Relaxed structures: MgLaSn

In MgLaSn, every Mg atom was replaced by Al, Zn or Ag. Each began in the structure of MgLaSn, and the atoms and the lattice relaxed within its symmetry.

MgLaSn (P4/nmm), relaxed in optB86b-vdW (VASP):
{"group": "P4/nmm", "origin": 2, "cell": {"a": 4.624, "c": 7.857}, "sites": [["La", "2c", 0.25, 0.25, 0.6586], ["Mg", "2a", 0.25, 0.75, 0], ["Sn", "2c", 0.25, 0.25, 0.2405]]}

AlLaSn (P4/nmm), unstable to distortion according to a learned potential, relaxed in PBEsol (our DFT code):
{"group": "P4/nmm", "origin": 2, "cell": {"a": 4.637, "c": 7.236}, "sites": [["Al", "2a", 0.25, 0.75, 0], ["La", "2c", 0.25, 0.25, 0.6817], ["Sn", "2c", 0.25, 0.25, 0.2344]]}

AlLaSn (P4/nmm), unstable to distortion according to a learned potential, relaxed in optB86b-vdW (VASP):
{"group": "P4/nmm", "origin": 2, "cell": {"a": 4.677, "c": 7.289}, "sites": [["Al", "2a", 0.25, 0.75, 0], ["La", "2c", 0.25, 0.25, 0.6822], ["Sn", "2c", 0.25, 0.25, 0.2367]]}

ZnLaSn (P4/nmm), relaxed in PBEsol (our DFT code):
{"group": "P4/nmm", "origin": 2, "cell": {"a": 4.632, "c": 7.018}, "sites": [["La", "2c", 0.25, 0.25, 0.6988], ["Sn", "2c", 0.25, 0.25, 0.233], ["Zn", "2a", 0.25, 0.75, 0]]}

ZnLaSn (P4/nmm), relaxed in optB86b-vdW (VASP):
{"group": "P4/nmm", "origin": 2, "cell": {"a": 4.682, "c": 7.056}, "sites": [["La", "2c", 0.25, 0.25, 0.7006], ["Sn", "2c", 0.25, 0.25, 0.2366], ["Zn", "2a", 0.25, 0.75, 0]]}

AgLaSn (P4/nmm), relaxed in r2SCAN (our DFT code):
{"group": "P4/nmm", "origin": 2, "cell": {"a": 4.714, "c": 7.376}, "sites": [["Ag", "2a", 0.25, 0.75, 0], ["La", "2c", 0.25, 0.25, 0.6966], ["Sn", "2c", 0.25, 0.25, 0.2388]]}

AgLaSn (P4/nmm), relaxed in PBEsol (our DFT code):
{"group": "P4/nmm", "origin": 2, "cell": {"a": 4.652, "c": 7.269}, "sites": [["Ag", "2a", 0.25, 0.75, 0], ["La", "2c", 0.25, 0.25, 0.6951], ["Sn", "2c", 0.25, 0.25, 0.2376]]}

AgLaSn (P4/nmm), relaxed in optB86b-vdW (VASP):
{"group": "P4/nmm", "origin": 2, "cell": {"a": 4.683, "c": 7.322}, "sites": [["Ag", "2a", 0.25, 0.75, 0], ["La", "2c", 0.25, 0.25, 0.6953], ["Sn", "2c", 0.25, 0.25, 0.241]]}

ZnLaSn (P4/nmm), held on the lattice of MgLaSn, relaxed in r2SCAN (our DFT code):
{"group": "P4/nmm", "origin": 2, "cell": {"a": 4.654, "c": 7.89}, "sites": [["La", "2c", 0.25, 0.25, 0.6889], ["Sn", "2c", 0.25, 0.25, 0.2246], ["Zn", "2a", 0.25, 0.75, 0]]}

ZnLaSn (P4/nmm), held on the lattice of MgLaSn, relaxed in PBEsol (our DFT code):
{"group": "P4/nmm", "origin": 2, "cell": {"a": 4.603, "c": 7.788}, "sites": [["La", "2c", 0.25, 0.25, 0.6901], ["Sn", "2c", 0.25, 0.25, 0.2274], ["Zn", "2a", 0.25, 0.75, 0]]}

ZnLaSn (P4/nmm), held on the lattice of MgLaSn, relaxed in optB86b-vdW (VASP):
{"group": "P4/nmm", "origin": 2, "cell": {"a": 4.625, "c": 7.851}, "sites": [["La", "2c", 0.25, 0.25, 0.6877], ["Sn", "2c", 0.25, 0.25, 0.2321], ["Zn", "2a", 0.25, 0.75, 0]]}
